Relaxed structures: Cu2GeS3

Biaxial strain was applied to Cu2GeS3 in the (001) plane. Positive strain is tensile. The atoms and the rest of the lattice relaxed, so that the only stress is the imposed one.

Cu2GeS3 (Imm2), +0.5% biaxial strain in the (001) plane, relaxed in r2SCAN (VASP):
{"group": "Imm2", "cell": {"a": 3.765, "b": 11.157, "c": 5.244}, "sites": [["Cu", "4d", 0, 0.3329, 0.9997], ["Ge", "2a", 0, 0, 0.0304], ["S", "2b", 0, 0.5, 0.2591], ["S", "4d", 0, 0.1674, 0.2565]]}

Cu2GeS3 (Imm2), +0.5% biaxial strain in the (001) plane, relaxed in PBEsol (GPAW):
{"group": "Imm2", "cell": {"a": 3.776, "b": 11.12, "c": 5.197}, "sites": [["Cu", "4d", 0, 0.3331, 0.0012], ["Ge", "2a", 0, 0, 0.9714], ["S", "2b", 0, 0.5, 0.7447], ["S", "4d", 0, 0.1693, 0.7399]]}

Cu2GeS3 (Imm2), +1% biaxial strain in the (001) plane, relaxed in r2SCAN (VASP):
{"group": "Imm2", "cell": {"a": 3.784, "b": 11.213, "c": 5.212}, "sites": [["Cu", "4d", 0, 0.3326, 0.9996], ["Ge", "2a", 0, 0, 0.0302], ["S", "2b", 0, 0.5, 0.2588], ["S", "4d", 0, 0.1672, 0.2568]]}

Cu2GeS3 (Imm2), +1% biaxial strain in the (001) plane, relaxed in PBEsol (GPAW):
{"group": "Imm2", "cell": {"a": 3.794, "b": 11.176, "c": 5.164}, "sites": [["Cu", "4d", 0, 0.3328, 0.0012], ["Ge", "2a", 0, 0, 0.9717], ["S", "2b", 0, 0.5, 0.7451], ["S", "4d", 0, 0.1691, 0.7395]]}

Cu2GeS3 (Imm2), +1.5% biaxial strain in the (001) plane, relaxed in r2SCAN (VASP):
{"group": "Imm2", "cell": {"a": 3.802, "b": 11.269, "c": 5.18}, "sites": [["Cu", "4d", 0, 0.3323, 0.9996], ["Ge", "2a", 0, 0, 0.0299], ["S", "2b", 0, 0.5, 0.2584], ["S", "4d", 0, 0.1669, 0.2572]]}

Cu2GeS3 (Imm2), +1.5% biaxial strain in the (001) plane, relaxed in PBEsol (GPAW):
{"group": "Imm2", "cell": {"a": 3.813, "b": 11.231, "c": 5.13}, "sites": [["Cu", "4d", 0, 0.3325, 0.9988], ["Ge", "2a", 0, 0, 0.028], ["S", "2b", 0, 0.5, 0.2545], ["S", "4d", 0, 0.1688, 0.2609]]}

Cu2GeS3 (Imm2), +1.5% biaxial strain in the (001) plane, other dimensions held, relaxed in r2SCAN (VASP):
{"group": "Imm2", "cell": {"a": 3.802, "b": 11.269, "c": 5.277}, "sites": [["Cu", "4d", 0, 0.3324, 0.9994], ["Ge", "2a", 0, 0, 0.0305], ["S", "2b", 0, 0.5, 0.2598], ["S", "4d", 0, 0.1669, 0.2563]]}

Cu2GeS3 (Imm2), +1.5% biaxial strain in the (001) plane, other dimensions held, relaxed in PBEsol (GPAW):
{"group": "Imm2", "cell": {"a": 3.813, "b": 11.231, "c": 5.231}, "sites": [["Cu", "4d", 0, 0.3327, 0.9988], ["Ge", "2a", 0, 0, 0.0285], ["S", "2b", 0, 0.5, 0.2555], ["S", "4d", 0, 0.1688, 0.2601]]}
